Relaxed structures: Sn3GeO8

One point defect at a time was put into Sn3GeO8: O vacancy (site 1 of 3); Sn vacancy (site 2 of 2). The perfect cell has 36 atoms. Its lattice was held, and the atoms relaxed.

Sn3GeO8 (C2/m), relaxed in r2SCAN+D3(BJ)-ATM:
{"group": "C2/m", "cell": {"a": 9.273, "b": 6.239, "c": 4.686, "beta": 90.18}, "sites": [["Ge", "2b", 0, 0.5, 0], ["O", "4i", 0.1446, 0, 0.3221], ["O", "4i", 0.1506, 0.5, 0.2852], ["O", "8j", 0.0952, 0.2672, 0.8145], ["Sn", "2a", 0, 0, 0], ["Sn", "4f", 0.25, 0.25, 0.5]]}

A neutral O vacancy (site 1 of 3) in Sn3GeO8 (C2/m), 36-atom cell, relaxed in PBEsol:
35
Lattice="4.6464 3.1347 4.6987 -4.6644 3.1347 4.7167 -0.009 -6.2694 4.7077" pbc="T T T"
O -1.44 0.041 3.272
O 0.874 -1.651 3.838
O 0.868 1.686 3.879
Sn -4.389 2.976 4.482
Ge 0.011 -3.157 4.682
Sn -0.019 0.008 4.726
Ge -0.032 3.134 4.739
O -0.797 -4.674 5.477
O -0.901 -1.679 5.561
O 3.769 1.435 5.594
O -0.914 1.693 5.598
O -3.249 0.052 5.986
O 1.363 -3.121 6.056
O 1.345 3.172 6.127
O 1.313 0.002 6.255
O -3.347 3.156 6.308
Sn -2.186 -4.677 6.917
Sn -2.331 -1.541 7.016
Sn 2.28 -4.677 7.074
Sn 2.275 -1.573 7.11
Sn -2.343 1.602 7.091
Sn 2.298 1.584 7.081
O 3.262 -3.137 7.9
O -1.344 0.02 7.861
O -1.41 -3.124 8.048
O 3.216 0.007 8.073
O -1.364 3.169 8.095
O -3.746 -1.386 8.467
O 0.855 -1.688 8.582
O 0.834 1.676 8.585
Sn -0.042 -0.027 9.412
Ge -0.14 3.044 9.549
O -0.951 -1.676 10.281
O -0.948 1.609 10.34
O 1.328 -0.008 10.915

A neutral O vacancy (site 1 of 3) in Sn3GeO8 (C2/m), 36-atom cell, relaxed in r2SCAN+D3(BJ)-ATM:
35
Lattice="4.6288 3.1195 4.6781 -4.6438 3.1195 4.693 -0.0075 -6.2389 4.6856" pbc="T T T"
O -1.421 0.034 3.249
O 0.872 -1.652 3.818
O 0.869 1.676 3.858
Sn -4.37 2.947 4.455
Ge 0 -3.152 4.675
Sn -0.014 0.003 4.702
Ge -0.027 3.119 4.715
O -0.814 -4.642 5.478
O -0.893 -1.668 5.543
O 3.759 1.424 5.562
O -0.911 1.683 5.568
O 1.36 -3.105 6.028
O -3.244 0.047 5.959
O 1.34 3.151 6.088
O 1.317 0.004 6.219
O -3.328 3.139 6.261
Sn -2.212 -4.648 6.923
Sn 2.271 -4.655 7.038
Sn -2.318 -1.532 6.989
Sn 2.296 1.578 7.041
Sn 2.273 -1.564 7.08
Sn -2.337 1.592 7.053
O -1.343 0.023 7.833
O 3.251 -3.123 7.871
O -1.378 -3.097 8.008
O 3.211 0.01 8.036
O -1.362 3.151 8.057
O -3.732 -1.387 8.435
O 0.856 -1.677 8.538
O 0.832 1.674 8.531
Sn -0.037 -0.024 9.366
Ge -0.132 3.028 9.493
O -0.936 -1.666 10.242
O -0.941 1.607 10.29
O 1.343 0.01 10.837

A neutral Sn vacancy (site 2 of 2) in Sn3GeO8 (C2/m), 36-atom cell, spin-polarized, relaxed in PBEsol:
{"group": "P-1", "cell": {"a": 7.314, "b": 7.337, "c": 7.84, "alpha": 87.42, "beta": 87.58, "gamma": 78.92}, "sites": [["Ge", "1e", 0.5, 0.5, 0], ["Ge", "2i", 0.1724, 0.1699, 0.6624], ["O", "2i", 0.0652, 0.2578, 0.8673], ["O", "2i", 0.0763, 0.7748, 0.4284], ["O", "2i", 0.0819, 0.3708, 0.2253], ["O", "2i", 0.122, 0.9415, 0.7373], ["O", "2i", 0.2133, 0.4064, 0.5689], ["O", "2i", 0.251, 0.9659, 0.1004], ["O", "2i", 0.254, 0.5563, 0.9054], ["O", "2i", 0.2782, 0.0929, 0.444], ["O", "2i", 0.3907, 0.5815, 0.2164], ["O", "2i", 0.4118, 0.7075, 0.5543], ["O", "2i", 0.4121, 0.1106, 0.7584], ["O", "2i", 0.4577, 0.2684, 0.0936], ["Sn", "1c", 0, 0.5, 0], ["Sn", "1d", 0.5, 0, 0], ["Sn", "2i", 0.1667, 0.6688, 0.669], ["Sn", "2i", 0.3236, 0.8404, 0.3264], ["Sn", "2i", 0.3366, 0.3368, 0.3327]]}
